Relaxed structures: MgMoO4

In MgMoO4, every Mo atom was replaced by Cr or W. Each began in the structure of MgMoO4, and the atoms and the lattice relaxed within its symmetry.

MgMoO4 (P21/c), relaxed in PBEsol (our DFT code):
{"group": "P2_1/c", "cell": {"a": 6.058, "b": 10.317, "c": 11.93, "beta": 120.39}, "sites": [["Mg", "4e", 0.1863, 0.6644, 0.6926], ["Mo", "4e", 0.1691, 0.1893, 0.1627], ["O", "4e", 0.0008, 0.2039, 0.9924], ["O", "4e", 0.0035, 0.7332, 0.774], ["O", "4e", 0.2053, 0.0239, 0.2047], ["O", "4e", 0.473, 0.2385, 0.727]]}

MgMoO4 (P21/c), relaxed in r2SCAN (our DFT code):
{"group": "P2_1/c", "cell": {"a": 6.05, "b": 10.297, "c": 11.92, "beta": 120.4}, "sites": [["Mg", "4e", 0.1864, 0.6649, 0.6921], ["Mo", "4e", 0.1689, 0.1891, 0.1631], ["O", "4e", 0.0002, 0.2044, 0.9927], ["O", "4e", 0.0037, 0.7338, 0.7732], ["O", "4e", 0.2047, 0.0233, 0.2043], ["O", "4e", 0.4731, 0.2387, 0.7276]]}

MgMoO4 (P21/c), relaxed in GAM (VASP):
{"group": "P2_1/c", "cell": {"a": 6.06, "b": 10.303, "c": 11.955, "beta": 120.41}, "sites": [["Mg", "4e", 0.1861, 0.1665, 0.1899], ["Mo", "4e", 0.1686, 0.6883, 0.6648], ["O", "4e", 0.0006, 0.7059, 0.4953], ["O", "4e", 0.0032, 0.2364, 0.2708], ["O", "4e", 0.2037, 0.5223, 0.7037], ["O", "4e", 0.4722, 0.7397, 0.2301]]}

MgMoO4 (P21/c), relaxed in r2SCAN+rVV10 (our DFT code):
{"group": "P2_1/c", "cell": {"a": 6.046, "b": 10.272, "c": 11.91, "beta": 120.43}, "sites": [["Mg", "4e", 0.1868, 0.6653, 0.6917], ["Mo", "4e", 0.1683, 0.1891, 0.1634], ["O", "4e", 0.0008, 0.7052, 0.5072], ["O", "4e", 0.0041, 0.7341, 0.7725], ["O", "4e", 0.2045, 0.0228, 0.2042], ["O", "4e", 0.4727, 0.2385, 0.7281]]}

MgMoO4 (P21/c), relaxed in r2SCANh+SOC (our DFT code):
{"group": "P2_1/c", "cell": {"a": 6.033, "b": 10.269, "c": 11.898, "beta": 120.4}, "sites": [["Mg", "4e", 0.1869, 0.6661, 0.691], ["Mo", "4e", 0.1681, 0.1882, 0.1639], ["O", "4e", 0.0005, 0.7047, 0.506], ["O", "4e", 0.004, 0.736, 0.7718], ["O", "4e", 0.2041, 0.0223, 0.2037], ["O", "4e", 0.4719, 0.2395, 0.7288]]}

MgCrO4 (P21/c), relaxed in PBEsol (our DFT code):
{"group": "P2_1/c", "cell": {"a": 5.851, "b": 9.961, "c": 11.529, "beta": 120.39}, "sites": [["Cr", "4e", 0.1717, 0.1903, 0.1648], ["Mg", "4e", 0.1836, 0.6633, 0.6905], ["O", "4e", 0.0055, 0.2341, 0.725], ["O", "4e", 0.0105, 0.2039, 0.001], ["O", "4e", 0.2067, 0.0316, 0.2066], ["O", "4e", 0.464, 0.2405, 0.7265]]}

MgCrO4 (P21/c), relaxed in r2SCAN (our DFT code):
{"group": "P2_1/c", "cell": {"a": 5.84, "b": 9.94, "c": 11.504, "beta": 120.41}, "sites": [["Cr", "4e", 0.1719, 0.1902, 0.165], ["Mg", "4e", 0.1836, 0.6632, 0.6905], ["O", "4e", 0.0059, 0.2339, 0.7252], ["O", "4e", 0.0102, 0.2035, 0.001], ["O", "4e", 0.207, 0.0315, 0.2072], ["O", "4e", 0.4642, 0.2405, 0.7265]]}

MgCrO4 (P21/c), relaxed in GAM (VASP):
{"group": "P2_1/c", "cell": {"a": 5.865, "b": 10.013, "c": 11.576, "beta": 120.38}, "sites": [["Cr", "4e", 0.1758, 0.1869, 0.1686], ["Mg", "4e", 0.1797, 0.6663, 0.6869], ["O", "4e", 0.0123, 0.2382, 0.7309], ["O", "4e", 0.013, 0.2037, 0.0049], ["O", "4e", 0.2073, 0.0274, 0.2075], ["O", "4e", 0.4703, 0.2455, 0.7308]]}

MgCrO4 (P21/c), relaxed in r2SCAN+rVV10 (our DFT code):
{"group": "P2_1/c", "cell": {"a": 5.836, "b": 9.921, "c": 11.475, "beta": 120.47}, "sites": [["Cr", "4e", 0.1723, 0.1906, 0.1651], ["Mg", "4e", 0.1838, 0.6625, 0.6911], ["O", "4e", 0.0069, 0.2325, 0.7252], ["O", "4e", 0.0093, 0.2028, 0.0006], ["O", "4e", 0.2084, 0.032, 0.2088], ["O", "4e", 0.4646, 0.2399, 0.7258]]}

MgCrO4 (P21/c), relaxed in r2SCANh+SOC (our DFT code):
{"group": "P2_1/c", "cell": {"a": 5.82, "b": 9.911, "c": 11.461, "beta": 120.42}, "sites": [["Cr", "4e", 0.1722, 0.1898, 0.1654], ["Mg", "4e", 0.1837, 0.6633, 0.6905], ["O", "4e", 0.0071, 0.2344, 0.7257], ["O", "4e", 0.0101, 0.2028, 0.0017], ["O", "4e", 0.2076, 0.0316, 0.2077], ["O", "4e", 0.4637, 0.241, 0.7263]]}

MgWO4 (P21/c), relaxed in PBEsol (our DFT code) (doubtful: two programs disagree under PBEsol):
{"group": "P2_1/c", "cell": {"a": 6.078, "b": 10.347, "c": 11.971, "beta": 120.4}, "sites": [["Mg", "4e", 0.1865, 0.6653, 0.6925], ["O", "4e", 0.0001, 0.2037, 0.9919], ["O", "4e", 0.0043, 0.7343, 0.7732], ["O", "4e", 0.2053, 0.0221, 0.2046], ["O", "4e", 0.4746, 0.2392, 0.7278], ["W", "4e", 0.1692, 0.1884, 0.163]]}

MgWO4 (P21/c), relaxed in r2SCAN (our DFT code) (doubtful: two programs disagree under PBEsol):
{"group": "P2_1/c", "cell": {"a": 6.066, "b": 10.325, "c": 11.951, "beta": 120.41}, "sites": [["Mg", "4e", 0.1866, 0.6659, 0.6919], ["O", "4e", 0.0005, 0.704, 0.5076], ["O", "4e", 0.0044, 0.7351, 0.7723], ["O", "4e", 0.2048, 0.0215, 0.2043], ["O", "4e", 0.4744, 0.2395, 0.7285], ["W", "4e", 0.1689, 0.1881, 0.1635]]}

MgWO4 (P21/c), relaxed in GAM (VASP):
{"group": "P2_1/c", "cell": {"a": 6.082, "b": 10.349, "c": 11.983, "beta": 120.44}, "sites": [["Mg", "4e", 0.1865, 0.6662, 0.6903], ["O", "4e", 0.0006, 0.705, 0.5057], ["O", "4e", 0.0039, 0.7362, 0.7703], ["O", "4e", 0.2048, 0.0214, 0.2046], ["O", "4e", 0.4741, 0.2396, 0.7303], ["W", "4e", 0.1689, 0.1881, 0.165]]}

MgWO4 (P21/c), relaxed in r2SCAN+rVV10 (our DFT code):
{"group": "P2_1/c", "cell": {"a": 6.062, "b": 10.302, "c": 11.939, "beta": 120.45}, "sites": [["Mg", "4e", 0.187, 0.6664, 0.6915], ["O", "4e", 0.0015, 0.7048, 0.5074], ["O", "4e", 0.0047, 0.7355, 0.7716], ["O", "4e", 0.2046, 0.021, 0.2042], ["O", "4e", 0.4741, 0.2394, 0.729], ["W", "4e", 0.1684, 0.188, 0.1638]]}

MgWO4 (P21/c), relaxed in r2SCANh+SOC (our DFT code):
{"group": "P2_1/c", "cell": {"a": 6.05, "b": 10.299, "c": 11.93, "beta": 120.41}, "sites": [["Mg", "4e", 0.187, 0.6672, 0.6908], ["O", "4e", 0.0012, 0.7043, 0.5062], ["O", "4e", 0.0046, 0.7373, 0.7708], ["O", "4e", 0.2041, 0.0204, 0.2037], ["O", "4e", 0.4734, 0.2405, 0.7298], ["W", "4e", 0.1683, 0.1871, 0.1644]]}

MgWO4 (P21/c), relaxed in LDA (SIESTA):
{"group": "P2_1/c", "cell": {"a": 6.041, "b": 10.301, "c": 11.929, "beta": 120.34}, "sites": [["Mg", "4e", 0.1864, 0.6663, 0.6914], ["O", "4e", 0.0013, 0.7048, 0.508], ["O", "4e", 0.0055, 0.7353, 0.7723], ["O", "4e", 0.2051, 0.0206, 0.2047], ["O", "4e", 0.475, 0.2398, 0.7284], ["W", "4e", 0.1683, 0.1875, 0.1633]]}

MgCrO4 (P21/c), held on the lattice of MgMoO4, relaxed in HSE06 (our DFT code):
{"group": "P2_1/c", "cell": {"a": 6.034, "b": 10.284, "c": 11.882, "beta": 120.42}, "sites": [["Cr", "4e", 0.1749, 0.1743, 0.1748], ["Mg", "4e", 0.18, 0.6792, 0.6798], ["O", "4e", 0.0173, 0.2391, 0.2397], ["O", "4e", 0.0177, 0.199, 0.0175], ["O", "4e", 0.2003, 0.0176, 0.2001], ["O", "4e", 0.4617, 0.2393, 0.2395]]}

MgCrO4 (P21/c), held on the lattice of MgMoO4, relaxed in PBEsol (our DFT code):
{"group": "P2_1/c", "cell": {"a": 6.057, "b": 10.317, "c": 11.924, "beta": 120.39}, "sites": [["Cr", "4e", 0.175, 0.1742, 0.1745], ["Mg", "4e", 0.1802, 0.6795, 0.6802], ["O", "4e", 0.0162, 0.2396, 0.2398], ["O", "4e", 0.0168, 0.1991, 0.0161], ["O", "4e", 0.2004, 0.0164, 0.2001], ["O", "4e", 0.4637, 0.2396, 0.2396]]}

MgCrO4 (P21/c), held on the lattice of MgMoO4, relaxed in r2SCAN (our DFT code):
{"group": "P2_1/c", "cell": {"a": 6.049, "b": 10.299, "c": 11.912, "beta": 120.41}, "sites": [["Cr", "4e", 0.1748, 0.1742, 0.1745], ["Mg", "4e", 0.1801, 0.6795, 0.68], ["O", "4e", 0.0162, 0.2396, 0.2398], ["O", "4e", 0.0166, 0.1992, 0.0162], ["O", "4e", 0.2003, 0.0163, 0.2], ["O", "4e", 0.4635, 0.2396, 0.2397]]}

MgCrO4 (P21/c), held on the lattice of MgMoO4, relaxed in r2SCAN+rVV10 (our DFT code):
{"group": "P2_1/c", "cell": {"a": 6.046, "b": 10.274, "c": 11.902, "beta": 120.44}, "sites": [["Cr", "4e", 0.1747, 0.1743, 0.1745], ["Mg", "4e", 0.1801, 0.6798, 0.68], ["O", "4e", 0.0161, 0.2398, 0.2399], ["O", "4e", 0.0164, 0.1995, 0.016], ["O", "4e", 0.2001, 0.0161, 0.1999], ["O", "4e", 0.4638, 0.2398, 0.2398]]}

MgCrO4 (P21/c), held on the lattice of MgMoO4, relaxed in r2SCANh+SOC (our DFT code):
{"group": "P2_1/c", "cell": {"a": 6.033, "b": 10.271, "c": 11.889, "beta": 120.41}, "sites": [["Cr", "4e", 0.1746, 0.1742, 0.1744], ["Mg", "4e", 0.18, 0.6796, 0.6799], ["O", "4e", 0.0165, 0.2393, 0.2395], ["O", "4e", 0.017, 0.1992, 0.0167], ["O", "4e", 0.1999, 0.0167, 0.1997], ["O", "4e", 0.4625, 0.2393, 0.2394]]}
